Relaxed structures: YScAlN3

A uniaxial stress strained YScAlN3 along [010]. Positive strain is tensile. Indices refer to the conventional cell of the ordered crystal (Cm). The atoms and the rest of the lattice relaxed, so that the only stress is the imposed one.

YScAlN3 (Cm), relaxed in r2SCAN (VASP):
{"group": "Cm", "cell": {"a": 16.505, "b": 3.185, "c": 5.529, "beta": 108.77}, "sites": [["Al", "2a", 0.1703, 0, 0.8419], ["Al", "2a", 0.3325, 0.5, 0.1677], ["N", "2a", 0.0889, 0, 0.4281], ["N", "2a", 0.0917, 0.5, 0.9129], ["N", "2a", 0.242, 0.5, 0.7691], ["N", "2a", 0.2502, 0, 0.224], ["N", "2a", 0.4089, 0, 0.099], ["N", "2a", 0.4169, 0.5, 0.5648], ["Sc", "2a", 0.0028, 0.5, 0.5023], ["Sc", "2a", 0.1676, 0.5, 0.325], ["Y", "2a", 0.0008, 0, 0.0014], ["Y", "2a", 0.3274, 0, 0.6636]]}

YScAlN3 (Cm), relaxed in PBEsol (Quantum ESPRESSO):
{"group": "Cm", "cell": {"a": 16.405, "b": 3.17, "c": 5.494, "beta": 108.6}, "sites": [["Al", "2a", 0.1669, 0, 0.8298], ["Al", "2a", 0.3307, 0.5, 0.1616], ["N", "2a", 0.0825, 0, 0.4337], ["N", "2a", 0.0906, 0.5, 0.8999], ["N", "2a", 0.25, 0.5, 0.7742], ["N", "2a", 0.2584, 0, 0.2343], ["N", "2a", 0.4087, 0, 0.0876], ["N", "2a", 0.4113, 0.5, 0.5726], ["Sc", "2a", 0.3323, 0, 0.676], ["Sc", "2a", 0.4968, 0, 0.497], ["Y", "2a", 0.1726, 0.5, 0.3354], ["Y", "2a", 0.4993, 0.5, 0.998]]}

YScAlN3 (Cm), +1% uniaxial strain along [010], relaxed in r2SCAN (VASP):
{"group": "Cm", "cell": {"a": 16.506, "b": 3.218, "c": 5.506, "beta": 109.06}, "sites": [["Al", "2a", 0.1677, 0, 0.834], ["Al", "2a", 0.3299, 0.5, 0.1598], ["N", "2a", 0.0836, 0, 0.4372], ["N", "2a", 0.0905, 0.5, 0.9012], ["N", "2a", 0.2506, 0.5, 0.7776], ["N", "2a", 0.2571, 0, 0.2296], ["N", "2a", 0.409, 0, 0.0862], ["N", "2a", 0.4104, 0.5, 0.5676], ["Sc", "2a", 0.3323, 0, 0.6745], ["Sc", "2a", 0.4972, 0, 0.4971], ["Y", "2a", 0.1725, 0.5, 0.3375], ["Y", "2a", 0.4992, 0.5, 0.9978]]}

YScAlN3 (Cm), +1% uniaxial strain along [010], relaxed in PBEsol (Quantum ESPRESSO):
{"group": "Cm", "cell": {"a": 16.4, "b": 3.202, "c": 5.473, "beta": 108.84}, "sites": [["Al", "2a", 0.1672, 0, 0.8318], ["Al", "2a", 0.3307, 0.5, 0.1621], ["N", "2a", 0.0829, 0, 0.4355], ["N", "2a", 0.0901, 0.5, 0.9002], ["N", "2a", 0.2508, 0.5, 0.7758], ["N", "2a", 0.2575, 0, 0.2328], ["N", "2a", 0.4093, 0, 0.0866], ["N", "2a", 0.4108, 0.5, 0.5692], ["Sc", "2a", 0.3322, 0, 0.6753], ["Sc", "2a", 0.4969, 0, 0.4966], ["Y", "2a", 0.1724, 0.5, 0.3367], ["Y", "2a", 0.4992, 0.5, 0.9975]]}

YScAlN3 (Cm), +2% uniaxial strain along [010], relaxed in r2SCAN (VASP):
{"group": "Cm", "cell": {"a": 16.511, "b": 3.249, "c": 5.486, "beta": 109.35}, "sites": [["Al", "2a", 0.1701, 0, 0.8393], ["Al", "2a", 0.3321, 0.5, 0.1643], ["N", "2a", 0.0902, 0, 0.436], ["N", "2a", 0.0903, 0.5, 0.9148], ["N", "2a", 0.2438, 0.5, 0.7718], ["N", "2a", 0.2485, 0, 0.2209], ["N", "2a", 0.4101, 0, 0.0984], ["N", "2a", 0.4158, 0.5, 0.5607], ["Sc", "2a", 0.0027, 0.5, 0.5034], ["Sc", "2a", 0.1678, 0.5, 0.3261], ["Y", "2a", 0.0009, 0, 0.0029], ["Y", "2a", 0.3277, 0, 0.6613]]}

YScAlN3 (Cm), +2% uniaxial strain along [010], relaxed in PBEsol (Quantum ESPRESSO):
{"group": "Cm", "cell": {"a": 16.399, "b": 3.234, "c": 5.455, "beta": 109.09}, "sites": [["Al", "2a", 0.1693, 0, 0.8375], ["Al", "2a", 0.3327, 0.5, 0.1663], ["N", "2a", 0.0897, 0, 0.4339], ["N", "2a", 0.0901, 0.5, 0.9143], ["N", "2a", 0.2434, 0.5, 0.7685], ["N", "2a", 0.2484, 0, 0.2228], ["N", "2a", 0.4104, 0, 0.0995], ["N", "2a", 0.4166, 0.5, 0.5628], ["Sc", "2a", 0.003, 0.5, 0.5038], ["Sc", "2a", 0.1679, 0.5, 0.3254], ["Y", "2a", 0.0009, 0, 0.003], ["Y", "2a", 0.3277, 0, 0.6621]]}

YScAlN3 (Cm), +3% uniaxial strain along [010], relaxed in r2SCAN (VASP):
{"group": "Cm", "cell": {"a": 16.466, "b": 3.281, "c": 5.468, "beta": 109.1}, "sites": [["Al", "2a", 0.1678, 0, 0.499], ["Al", "2a", 0.3299, 0.5, 0.4986], ["N", "2a", 0.0847, 0, 0.728], ["N", "2a", 0.0893, 0.5, 0.2768], ["N", "2a", 0.2523, 0.5, 0.7242], ["N", "2a", 0.2554, 0, 0.2835], ["N", "2a", 0.4094, 0.5, 0.2579], ["N", "2a", 0.4104, 0, 0.7366], ["Sc", "2a", 0.3321, 0, 0.9909], ["Sc", "2a", 0.4973, 0, 0.4983], ["Y", "2a", 0.1722, 0.5, 0.0048], ["Y", "2a", 0.499, 0.5, 0.0013]]}

YScAlN3 (Cm), +3% uniaxial strain along [010], relaxed in PBEsol (Quantum ESPRESSO):
{"group": "Cm", "cell": {"a": 16.402, "b": 3.266, "c": 5.435, "beta": 109.35}, "sites": [["Al", "2a", 0.1674, 0, 0.835], ["Al", "2a", 0.3308, 0.5, 0.1633], ["N", "2a", 0.0839, 0, 0.4392], ["N", "2a", 0.089, 0.5, 0.9008], ["N", "2a", 0.2524, 0.5, 0.7787], ["N", "2a", 0.2558, 0, 0.2305], ["N", "2a", 0.4099, 0.5, 0.5628], ["N", "2a", 0.4105, 0, 0.0847], ["Sc", "2a", 0.332, 0, 0.6739], ["Sc", "2a", 0.497, 0, 0.4958], ["Y", "2a", 0.1722, 0.5, 0.3389], ["Y", "2a", 0.499, 0.5, 0.9965]]}

YScAlN3 (Cm), +3% uniaxial strain along [010], other dimensions held, relaxed in r2SCAN (VASP):
{"group": "Cm", "cell": {"a": 16.511, "b": 3.281, "c": 5.529, "beta": 108.75}, "sites": [["Al", "2a", 0.1675, 0, 0.8349], ["Al", "2a", 0.3296, 0.5, 0.1589], ["N", "2a", 0.084, 0, 0.438], ["N", "2a", 0.0899, 0.5, 0.9017], ["N", "2a", 0.2513, 0.5, 0.7782], ["N", "2a", 0.2563, 0, 0.2287], ["N", "2a", 0.4097, 0, 0.085], ["N", "2a", 0.4103, 0.5, 0.5665], ["Sc", "2a", 0.3325, 0, 0.6752], ["Sc", "2a", 0.4972, 0, 0.4969], ["Y", "2a", 0.1724, 0.5, 0.3384], ["Y", "2a", 0.4992, 0.5, 0.9975]]}

YScAlN3 (Cm), +3% uniaxial strain along [010], other dimensions held, relaxed in PBEsol (Quantum ESPRESSO):
{"group": "Cm", "cell": {"a": 16.404, "b": 3.266, "c": 5.492, "beta": 108.6}, "sites": [["Al", "2a", 0.1669, 0, 0.8323], ["Al", "2a", 0.3306, 0.5, 0.1617], ["N", "2a", 0.0833, 0, 0.4362], ["N", "2a", 0.0895, 0.5, 0.9005], ["N", "2a", 0.2515, 0.5, 0.7765], ["N", "2a", 0.2568, 0, 0.2324], ["N", "2a", 0.41, 0, 0.0856], ["N", "2a", 0.4107, 0.5, 0.5679], ["Sc", "2a", 0.3323, 0, 0.6759], ["Sc", "2a", 0.4969, 0, 0.4964], ["Y", "2a", 0.1724, 0.5, 0.3374], ["Y", "2a", 0.4992, 0.5, 0.9972]]}
